Trigonal In5N3As2 from first principles

The starting structure is that of InN (Fm-3m), with 2/5 of the N replaced by As in one ordered arrangement.

The geometry is from r2SCAN (our DFT code, 500 eV cutoff) under symmetry constraints. Values from PBEsol (our DFT code) and the machine-learned potential PET-OMat-S follow a separate relaxation.

Computing times, on virtual CPUs of a shared AMD EPYC server
Method | k-points | One run
r2SCAN (our DFT code) | 9×9×9 | 53 s on 2 CPUs
r2SCAN (VASP) | 9×9×9 | not given
PBEsol (our DFT code) | 9×9×9 | 98 s on 1 CPU
r2SCAN+D4 (our DFT code) | 9×9×9 | 52 s on 1 CPU
HSE06 (our DFT code) | 5×5×5 | 45 s on 4 CPUs
HSE12s (our DFT code) | 5×5×5 | 42 s on 4 CPUs
PET-OMat-S | n/a | under 1 s on 1 CPU
One run is the wall time to compute the 10-atom cell from scratch, at fixed geometry with those k-points, plus any analysis of its bands, orbitals and charges, which differs between methods.

The density of states is a broadened average over interpolated bands, and can be 20% or more from the value at the Fermi level itself.

Property | Method and value
Formation energy (eV/atom) | r2SCAN gives 0.191, PBEsol gives 0.233, PET-OMat-S gives 0.278
Volume per atom (Å³) | r2SCAN gives 16.48, PBEsol gives 16.34, PET-OMat-S gives 17.05
Bulk modulus (GPa) | PBEsol gives 109, PET-OMat-S gives 96
Density of states at E_F (states/eV per atom) | r2SCAN gives 0.24, PBEsol gives 0.26
Shear modulus (GPa) | PBEsol gives 38, PET-OMat-S gives 34
Debye temperature from elasticity (K) | PBEsol gives 290, PET-OMat-S gives 276
Highest phonon at Γ (cm⁻¹) | PBEsol gives 410, PET-OMat-S gives 397

It has no band gap in r2SCAN.

At 0 K, PBEsol finds no imaginary vibration at the zone centre. In r2SCAN it is unstable against its elements.

The crystal is trigonal (R-3m). Its primitive cell in POSCAR format:
In5N3As2
1.0
1.7547 3.0392 0
-1.7547 3.0392 0
0 -2.0262 15.4531
N As In
3 2 5
Direct
0.1097 0.1097 0.3291
0.5 0.5 0.5
0.8903 0.8903 0.6709
0.7067 0.7067 0.12
0.2933 0.2933 0.88
0 0 0
0.4158 0.4158 0.2475
0.8054 0.8054 0.4161
0.1946 0.1946 0.5839
0.5842 0.5842 0.7525